Relaxed structures: AuCu2Sn

Films of AuCu2Sn with (100) faces were cut to different thicknesses. Each has the bulk's composition, and bare surfaces. Indices refer to the conventional cell of the ordered crystal (Ama2). On the hexagonal axes of the simpler crystal in which Cu and Au aren't told apart, (100) is of the type {0001}. The in-plane lattice was held at the bulk's, and all atoms relaxed.

AuCu2Sn (Ama2), relaxed in PBEsol (GPAW):
{"group": "Ama2", "cell": {"a": 4.335, "b": 10.174, "c": 5.715}, "sites": [["Au", "4b", 0.25, 0.0916, 0.24], ["Cu", "4b", 0.25, 0.0716, 0.7653], ["Cu", "4b", 0.25, 0.3497, 0.4811], ["Sn", "4b", 0.25, 0.3334, 0.0136]]}

The (100) surface of AuCu2Sn (Ama2), 4.3 Å film, relaxed in PBEsol (GPAW):
8
Lattice="5.8342 -0.0009 0 -2.7987 4.9833 0 0 0 15.1673" pbc="T T F"
Sn 0.058 3.304 6.445
Au 2.941 3.313 6.385
Cu 1.339 0.801 6.599
Cu 4.487 0.817 6.598
Cu 0.003 1.576 8.569
Cu 1.654 4.256 8.569
Sn 2.983 1.669 8.722
Au -1.324 4.195 8.782

The (100) surface of AuCu2Sn (Ama2), 6.5 Å film, relaxed in PBEsol (GPAW):
12
Lattice="5.8342 -0.0009 0 -2.7987 4.9833 0 0 0 17.3347" pbc="T T F"
Sn 0.06 3.298 6.2
Au 2.889 3.382 6.491
Cu 1.276 0.793 6.617
Cu 4.532 0.853 6.629
Cu 0.034 1.586 8.667
Sn 2.926 1.603 8.667
Au -1.111 4.042 8.667
Cu 1.614 4.287 8.667
Cu 1.276 0.793 10.718
Cu 4.532 0.853 10.706
Au 2.889 3.382 10.844
Sn 0.06 3.298 11.135

The (100) surface of AuCu2Sn (Ama2), 8.7 Å film, relaxed in PBEsol (GPAW):
16
Lattice="5.8342 -0.0009 0 -2.7987 4.9833 0 0 0 19.502" pbc="T T F"
Sn 0.064 3.297 6.312
Au 2.91 3.421 6.433
Cu 1.274 0.818 6.598
Cu 4.574 0.849 6.591
Sn 2.968 1.597 8.535
Cu 0.018 1.564 8.709
Au -1.203 4.15 8.714
Cu 1.656 4.3 8.681
Cu 1.301 0.823 10.821
Cu 4.49 0.798 10.793
Au 2.916 3.186 10.788
Sn 0.127 3.279 10.967
Cu -0.07 1.518 12.911
Cu 1.674 4.32 12.904
Au -1.4 4.278 13.069
Sn 2.985 1.661 13.19
